Relaxed structures: CoNiSi2

Biaxial strain was applied to CoNiSi2 in the (100) plane. Positive strain is tensile. Indices refer to the conventional cell of the ordered crystal (Pmn21). The atoms and the rest of the lattice relaxed, so that the only stress is the imposed one.

CoNiSi2 (Pmn21), -1.5% biaxial strain in the (100) plane, relaxed in PBEsol:
{"group": "Pmn2_1", "cell": {"a": 3.225, "b": 5.088, "c": 5.634}, "sites": [["Co", "2a", 0, 0.7568, 0.8067], ["Ni", "2a", 0, 0.2585, 0.6917], ["Si", "2a", 0, 0.4298, 0.0792], ["Si", "2a", 0, 0.9354, 0.4224]]}

CoNiSi2 (Pmn21), +1.5% biaxial strain in the (100) plane, relaxed in PBEsol:
{"group": "Pmn2_1", "cell": {"a": 3.055, "b": 5.243, "c": 5.805}, "sites": [["Co", "2a", 0, 0.7542, 0.8066], ["Ni", "2a", 0, 0.2563, 0.6923], ["Si", "2a", 0, 0.4323, 0.0694], ["Si", "2a", 0, 0.9387, 0.4318]]}

CoNiSi2 (Pmn21), +3% biaxial strain in the (100) plane, relaxed in PBEsol:
{"group": "Pmn2_1", "cell": {"a": 2.979, "b": 5.32, "c": 5.891}, "sites": [["Co", "2a", 0, 0.7531, 0.8067], ["Ni", "2a", 0, 0.2555, 0.6925], ["Si", "2a", 0, 0.4334, 0.0654], ["Si", "2a", 0, 0.9402, 0.4353]]}

CoNiSi2 (Pmn21), +3% biaxial strain in the (100) plane, other dimensions held, relaxed in PBEsol:
{"group": "Pmn2_1", "cell": {"a": 3.138, "b": 5.32, "c": 5.891}, "sites": [["Co", "2a", 0, 0.7528, 0.8049], ["Ni", "2a", 0, 0.2549, 0.6938], ["Si", "2a", 0, 0.4335, 0.0708], ["Si", "2a", 0, 0.9402, 0.4306]]}
